Relaxed structures: In5P3As2

In In5P3As2, every In atom was replaced by Al or Ga. Each began in the structure of In5P3As2, and the atoms and the lattice relaxed within its symmetry.

Ga5P3As2 (R3m), relaxed in PBEsol (VASP):
{"group": "R3m", "cell": {"a": 3.906, "c": 47.864}, "sites": [["As", "3a", 0, 0, 0.3505], ["As", "3a", 0, 0, 0.5497], ["Ga", "3a", 0, 0, 0.1983], ["Ga", "3a", 0, 0, 0.4016], ["Ga", "3a", 0, 0, 0.6008], ["Ga", "3a", 0, 0, 0.8], ["Ga", "3a", 0, 0, 0.9991], ["P", "3a", 0, 0, 0.1492], ["P", "3a", 0, 0, 0.7507], ["P", "3a", 0, 0, 0.9499]]}

Ga5P3As2 (R3m), held on the lattice of In5P3As2, relaxed in PBEsol (VASP):
{"group": "R3m", "cell": {"a": 4.216, "c": 51.646}, "sites": [["As", "3a", 0, 0, 0.4507], ["As", "3a", 0, 0, 0.6499], ["Ga", "3a", 0, 0, 0.0008], ["Ga", "3a", 0, 0, 0.2], ["Ga", "3a", 0, 0, 0.3992], ["Ga", "3a", 0, 0, 0.5984], ["Ga", "3a", 0, 0, 0.8016], ["P", "3a", 0, 0, 0.0498], ["P", "3a", 0, 0, 0.249], ["P", "3a", 0, 0, 0.8506]]}
